Relaxed structures: TmIn3

Films of TmIn3 with (111) faces were cut to different thicknesses. Each has the bulk's composition, and bare surfaces. The in-plane lattice was held at the bulk's, and all atoms relaxed.

TmIn3 (Pm-3m), spin-polarized, relaxed in MS0 (VASP):
{"group": "Pm-3m", "cell": {"a": 4.565}, "sites": [["In", "3c", 0, 0.5, 0.5], ["Tm", "1a", 0, 0, 0]]}

TmIn3 (Pm-3m), spin-polarized, relaxed in SCAN+rVV10 (VASP):
{"group": "Pm-3m", "cell": {"a": 4.558}, "sites": [["In", "3c", 0, 0.5, 0.5], ["Tm", "1a", 0, 0, 0]]}

The (111) surface of TmIn3 (Pm-3m), 5.3 Å film, spin-polarized, relaxed in PBEsol (our DFT code):
8
Lattice="6.4439 0 0 -3.2219 5.5806 0 0 0 15.6307" pbc="T T F"
In 0 1.753 6.416
In -1.704 4.704 6.416
In 1.704 4.704 6.416
Tm 3.222 1.86 6.796
Tm 0 3.72 8.835
In 1.518 0.876 9.214
In 4.926 0.876 9.214
In 3.222 3.828 9.214
